Relaxed structures: TiSn2S2Se4

In TiSn2S2Se4, one Ti atom in 4 was replaced by Sc or Zr. All runs used one cell of 36 atoms, in which the atoms and the lattice relaxed.

TiSn2S2Se4 (P-3m1), relaxed in r2SCAN+D3(BJ)-ATM:
{"group": "P-3m1", "cell": {"a": 3.693, "c": 18.376}, "sites": [["S", "2d", "1/3", "2/3", 0.7554], ["Se", "2d", "1/3", "2/3", 0.0793], ["Se", "2d", "1/3", "2/3", 0.4117], ["Sn", "2c", 0, 0, 0.3239], ["Ti", "1a", 0, 0, 0]]}

Sc substituting for Ti in TiSn2S2Se4 (P-3m1), 1 in 4, spin-polarized, relaxed in r2SCAN+D3(BJ):
{"group": "P-3m1", "cell": {"a": 7.416, "c": 18.093}, "sites": [["S", "2d", "1/3", "2/3", 0.7566], ["S", "6i", 0.1667, 0.3335, 0.2431], ["Sc", "1a", 0, 0, 0], ["Se", "2d", "1/3", "2/3", 0.0805], ["Se", "2d", "1/3", "2/3", 0.4122], ["Se", "6i", 0.1666, 0.3331, 0.5878], ["Se", "6i", 0.1734, 0.3468, 0.9187], ["Sn", "2c", 0, 0, 0.3233], ["Sn", "6i", 0, 0.5, 0.3235], ["Ti", "3e", 0, 0.5, 0]]}

Sc substituting for Ti in TiSn2S2Se4 (P-3m1), 1 in 4, spin-polarized, relaxed in rVV10:
{"group": "P-3m1", "cell": {"a": 7.568, "c": 17.918}, "sites": [["S", "2d", "1/3", "2/3", 0.7591], ["S", "6i", 0.1667, 0.3334, 0.2406], ["Sc", "1a", 0, 0, 0], ["Se", "2d", "1/3", "2/3", 0.0823], ["Se", "2d", "1/3", "2/3", 0.4156], ["Se", "6i", 0.1666, 0.3331, 0.5844], ["Se", "6i", 0.1733, 0.3466, 0.9172], ["Sn", "2c", 0, 0, 0.3235], ["Sn", "6i", 0.0001, 0.5, 0.3236], ["Ti", "3e", 0, 0.5, 0]]}

Sc substituting for Ti in TiSn2S2Se4 (P-3m1), 1 in 4, spin-polarized, relaxed in r2SCAN+D3(BJ)-ATM:
{"group": "P-3m1", "cell": {"a": 7.424, "c": 18.223}, "sites": [["S", "2d", "1/3", "2/3", 0.7561], ["S", "6i", 0.1667, 0.3335, 0.2437], ["Sc", "1a", 0, 0, 0], ["Se", "2d", "1/3", "2/3", 0.0799], ["Se", "2d", "1/3", "2/3", 0.4115], ["Se", "6i", 0.1666, 0.3331, 0.5885], ["Se", "6i", 0.1734, 0.3469, 0.9193], ["Sn", "2c", 0, 0, 0.3233], ["Sn", "6i", 0, 0.5, 0.3234], ["Ti", "3e", 0, 0.5, 0]]}

Zr substituting for Ti in TiSn2S2Se4 (P-3m1), 1 in 4, relaxed in r2SCAN+D3(BJ):
{"group": "P-3m1", "cell": {"a": 7.413, "c": 18.256}, "sites": [["S", "2d", "1/3", "2/3", 0.7546], ["S", "6i", 0.1667, 0.3335, 0.245], ["Se", "2d", "1/3", "2/3", 0.0797], ["Se", "2d", "1/3", "2/3", 0.4127], ["Se", "6i", 0.1666, 0.3331, 0.5874], ["Se", "6i", 0.1728, 0.3456, 0.918], ["Sn", "2c", 0, 0, 0.3246], ["Sn", "6i", 0, 0.5, 0.3247], ["Ti", "3e", 0, 0.5, 0], ["Zr", "1a", 0, 0, 0]]}

Zr substituting for Ti in TiSn2S2Se4 (P-3m1), 1 in 4, relaxed in rVV10:
{"group": "P-3m1", "cell": {"a": 7.559, "c": 18.075}, "sites": [["S", "2d", "1/3", "2/3", 0.7573], ["S", "6i", 0.1667, 0.3335, 0.2422], ["Se", "2d", "1/3", "2/3", 0.0814], ["Se", "2d", "1/3", "2/3", 0.4159], ["Se", "6i", 0.1665, 0.333, 0.5842], ["Se", "6i", 0.1726, 0.3452, 0.9162], ["Sn", "2c", 0, 0, 0.3244], ["Sn", "6i", 0.0001, 0.5, 0.3247], ["Ti", "3e", 0, 0.5, 0], ["Zr", "1a", 0, 0, 0]]}

Zr substituting for Ti in TiSn2S2Se4 (P-3m1), 1 in 4, relaxed in r2SCAN+D3(BJ)-ATM:
{"group": "P-3m1", "cell": {"a": 7.421, "c": 18.401}, "sites": [["S", "2d", "1/3", "2/3", 0.7539], ["S", "6i", 0.1667, 0.3335, 0.2458], ["Se", "2d", "1/3", "2/3", 0.0791], ["Se", "2d", "1/3", "2/3", 0.4121], ["Se", "6i", 0.1666, 0.3332, 0.588], ["Se", "6i", 0.1728, 0.3456, 0.9186], ["Sn", "2c", 0, 0, 0.3247], ["Sn", "6i", 0, 0.5, 0.3248], ["Ti", "3e", 0, 0.5, 0], ["Zr", "1a", 0, 0, 0]]}
